Relaxed structures: TmPtSb

In TmPtSb, one Tm atom in 8 was replaced by Y or Zr. All runs used one cell of 24 atoms, in which the atoms and the lattice relaxed.

Zr substituting for Tm in TmPtSb (F-43m), 1 in 8, spin-polarized, relaxed in PBEsol:
{"group": "F-43m", "cell": {"a": 13.001}, "sites": [["Pt", "16e", 0.1189, 0.1189, 0.1189], ["Pt", "16e", 0.1257, 0.1257, 0.6257], ["Sb", "4c", 0.25, 0.25, 0.25], ["Sb", "4d", 0.25, 0.25, 0.75], ["Sb", "24f", 0, 0, 0.2505], ["Tm", "4b", 0, 0, 0.5], ["Tm", "24g", 0.0015, 0.25, 0.25], ["Zr", "4a", 0, 0, 0]]}
